Relaxed structures from a DFT study of Au on Ge's site in GeSi (F-43m)

They can include metastable forms and reference structures, such as a clean host or a free molecule. Learned potentials proposed many of the starting structures, and made any amorphous part.

A periodic cell (AuGe26Si27, charge -2, net moment 1 μB), relaxed in DD-RSH-CAM:
54
Lattice="-8.3202 0 8.3202 0 8.3202 8.3202 -8.3202 8.3202 0" pbc="T T T"
Si -6.925 6.942 4.129
Si -9.694 9.715 4.139
Si -4.157 4.171 4.155
Ge -5.547 5.557 5.547
Ge -8.315 8.313 5.535
Ge -11.097 11.079 5.54
Si -6.924 4.144 6.927
Si -9.703 6.934 6.932
Si -4.128 6.94 6.925
Si -12.499 9.713 6.94
Si -6.924 9.708 6.926
Si -9.71 12.481 6.923
Au -8.309 0.045 8.318
Ge -8.316 5.53 8.319
Ge -11.101 8.312 8.32
Ge -5.531 8.312 8.316
Ge -8.317 11.088 8.318
Ge -11.075 13.862 8.338
Ge -13.866 11.093 8.364
Si -9.63 15.232 9.641
Si -9.708 4.144 9.708
Si -12.509 6.942 9.707
Si -6.928 6.933 9.704
Si -15.274 9.694 9.691
Si -9.709 9.709 9.71
Si -4.133 9.713 9.695
Si -12.472 12.484 9.697
Si -6.925 12.485 9.707
Ge -11.089 5.558 11.083
Ge -8.318 8.312 11.1
Ge -13.881 8.371 11.075
Ge -16.593 11.096 11.092
Ge -11.1 11.088 11.108
Ge -5.539 11.08 11.091
Ge -13.857 13.857 11.095
Ge -8.337 13.861 11.082
Ge -11.049 16.613 11.055
Si -9.709 6.939 12.502
Si -12.474 9.673 12.48
Si -6.937 9.714 12.495
Si -15.256 12.483 12.48
Si -9.688 12.48 12.479
Si -12.473 15.263 12.479
Ge -11.07 8.368 13.881
Ge -13.847 11.088 13.854
Ge -8.356 11.089 13.869
Ge -16.618 13.857 13.871
Ge -11.09 13.853 13.863
Ge -13.901 16.612 13.899
Si -9.673 9.685 15.27
Si -12.474 12.481 15.264
Si -15.32 15.229 15.309
Ge -11.08 11.087 16.591
Ge -13.877 13.863 16.612

A periodic cell (AuGe26Si27, charge -3), relaxed in DD-RSH-CAM:
54
Lattice="-8.3202 0 8.3202 0 8.3202 8.3202 -8.3202 8.3202 0" pbc="T T T"
Si -6.94 6.945 4.12
Si -9.716 9.721 4.145
Si -4.162 4.184 4.158
Ge -8.324 8.318 5.535
Ge -2.763 2.793 5.557
Ge -5.557 5.569 5.551
Si -6.925 4.138 6.926
Si -9.709 6.929 6.931
Si -4.127 6.941 6.938
Si -12.495 9.721 6.925
Si -6.93 9.714 6.93
Si -9.7 12.532 6.941
Ge -8.319 5.524 8.321
Ge -11.103 8.318 8.317
Ge -5.536 8.317 8.324
Ge -8.32 11.106 8.32
Au -8.318 16.618 8.324
Ge -13.878 11.07 8.368
Ge -11.076 13.883 8.382
Si -15.31 9.664 9.65
Si -9.714 4.137 9.714
Si -12.518 6.944 9.7
Si -6.93 6.928 9.711
Si -9.709 9.714 9.711
Si -4.144 9.72 9.715
Si -12.483 12.471 9.684
Si -6.943 12.537 9.697
Si -9.687 15.315 9.687
Ge -11.088 5.569 11.084
Ge -8.316 8.317 11.106
Ge -13.898 8.377 11.061
Ge -16.594 11.067 11.081
Ge -11.106 11.088 11.115
Ge -5.561 11.113 11.079
Ge -13.865 13.834 11.097
Ge -8.384 13.889 11.072
Ge -11.101 16.595 11.103
Si -9.702 6.941 12.516
Si -12.477 9.662 12.483
Si -6.923 9.72 12.496
Si -15.28 12.471 12.477
Si -9.673 12.469 12.488
Si -12.479 15.247 12.482
Ge -11.061 8.373 13.901
Ge -13.848 11.088 13.853
Ge -8.365 11.062 13.885
Ge -11.092 13.831 13.867
Ge -16.579 13.885 13.887
Ge -13.859 16.595 13.86
Si -9.644 9.655 15.316
Si -12.473 12.47 15.284
Si -15.276 15.316 15.274
Ge -11.076 11.064 16.593
Ge -13.887 13.888 16.576

A periodic cell (AuGe26Si27, net moment 1 μB), relaxed in DD-RSH-CAM:
54
Lattice="-8.3202 0 8.3202 0 8.3202 8.3202 -8.3202 8.3202 0" pbc="T T T"
Ge -5.55 5.561 0.018
Ge -2.733 0.038 2.744
Ge -5.54 2.768 2.778
Ge -8.301 5.552 2.782
Ge -5.511 8.319 2.813
Si -4.154 4.16 4.164
Si -6.914 6.931 4.179
Si -9.688 9.718 4.173
Ge -11.099 5.563 5.546
Ge -5.549 11.099 5.548
Ge -5.581 0.038 5.583
Ge -5.549 5.52 5.57
Ge -0.01 5.558 5.551
Ge -8.313 8.313 5.554
Ge -11.091 11.093 5.554
Si -6.95 4.124 6.943
Si -9.701 6.933 6.939
Si -4.159 6.941 6.928
Si -6.935 9.715 6.936
Si -9.704 12.482 6.936
Si -12.474 9.714 6.954
Au -8.347 0.123 8.3
Ge -8.32 5.532 8.321
Ge -2.759 5.562 8.313
Ge -11.088 8.312 8.327
Ge -5.552 8.315 8.315
Ge -13.873 11.077 8.346
Ge -8.318 11.098 8.324
Si -9.697 4.123 9.691
Si -12.467 6.933 9.725
Si -6.94 6.936 9.699
Si -9.707 9.714 9.704
Si -4.16 9.714 9.685
Si -12.483 12.487 9.717
Si -6.926 12.479 9.714
Si -9.638 15.224 9.686
Si -15.212 9.631 9.768
Ge -11.073 5.521 11.086
Ge -5.552 5.556 11.089
Ge -8.327 8.315 11.086
Ge -16.614 11.083 11.097
Ge -11.093 11.099 11.09
Si -9.715 6.94 12.476
Si -12.486 9.721 12.475
Si -6.955 9.716 12.475
Si -15.244 12.488 12.481
Si -9.718 12.502 12.469
Si -12.486 15.257 12.475
Ge -11.13 8.335 13.829
Ge -8.365 11.102 13.846
Si -9.761 9.682 15.182
Si -12.492 12.501 15.246
Si -15.292 15.226 15.307
Ge -11.107 11.095 16.595
